Relaxed structures: Hf6Fe5Rh

In Hf6Fe5Rh, one Hf atom in 12 (next to 6 Fe, 6 Hf and 2 Rh) was replaced by Zr or Ta. All runs used one cell of 24 atoms, in which the atoms and the lattice relaxed.

Hf6Fe5Rh (C2/m), spin-polarized, relaxed in PBEsol:
{"group": "C2/m", "cell": {"a": 7.661, "b": 13.231, "c": 4.415, "beta": 125.18}, "sites": [["Fe", "2c", 0, 0, 0.5], ["Fe", "4g", 0, 0.1662, 0], ["Fe", "4h", 0, 0.3333, 0.5], ["Hf", "4i", 0.2432, 0, 0.2432], ["Hf", "8j", 0.2466, 0.1694, 0.7466], ["Rh", "2b", 0, 0.5, 0]]}

Zr substituting for Hf (next to 6 Fe, 6 Hf and 2 Rh) in Hf6Fe5Rh (C2/m), 1 in 12, spin-polarized, relaxed in PBEsol:
24
Lattice="-2.2106 -3.133 -6.6199 2.2106 3.133 -6.6199 4.4195 -6.2647 0" pbc="T T T"
Hf 2.204 -4.719 -10.992
Hf 2.21 -1.544 -11.001
Fe 0 -0.005 -11.034
Hf 4.419 -4.677 -8.863
Hf 0.006 -1.586 -8.867
Fe 2.209 -6.261 -8.831
Fe 2.21 -3.131 -8.822
Fe 2.21 0 -8.828
Zr 2.209 -7.877 -6.62
Hf 2.21 -4.651 -6.62
Fe 0.005 -3.136 -6.62
Fe 4.415 -3.136 -6.62
Hf 2.21 -1.609 -6.62
Rh 0.007 0.004 -6.62
Rh 4.414 0.003 -6.62
Hf 2.209 1.6 -6.62
Fe 2.209 -6.261 -4.408
Hf 4.419 -4.677 -4.376
Fe 2.21 -3.131 -4.417
Hf 0.006 -1.586 -4.372
Fe 2.21 0 -4.412
Hf 2.204 -4.719 -2.247
Hf 2.21 -1.544 -2.239
Fe 0 -0.005 -2.206

Ta substituting for Hf (next to 6 Fe, 6 Hf and 2 Rh) in Hf6Fe5Rh (C2/m), 1 in 12, spin-polarized, relaxed in PBEsol:
24
Lattice="-2.207 -3.1227 -6.6003 2.207 3.1227 -6.6003 4.4136 -6.245 0" pbc="T T T"
Fe 4.411 -6.215 -11.047
Hf 2.212 -4.705 -10.967
Hf 2.205 -1.541 -10.962
Fe 2.208 -6.278 -8.754
Hf 4.415 -4.662 -8.836
Fe 2.21 -3.128 -8.791
Hf -0.005 -1.581 -8.832
Fe 2.205 0.003 -8.799
Ta 2.206 -7.87 -6.6
Rh 0.018 -6.256 -6.6
Rh 4.396 -6.256 -6.6
Hf 2.206 -4.65 -6.6
Fe -0.044 -3.094 -6.6
Fe 4.457 -3.092 -6.6
Hf 2.207 -1.601 -6.6
Hf 2.208 1.604 -6.6
Fe 2.208 -6.278 -4.447
Hf 4.415 -4.662 -4.365
Fe 2.21 -3.128 -4.41
Hf -0.005 -1.581 -4.369
Fe 2.205 0.003 -4.401
Fe 4.411 -6.215 -2.154
Hf 2.212 -4.705 -2.234
Hf 2.205 -1.541 -2.239
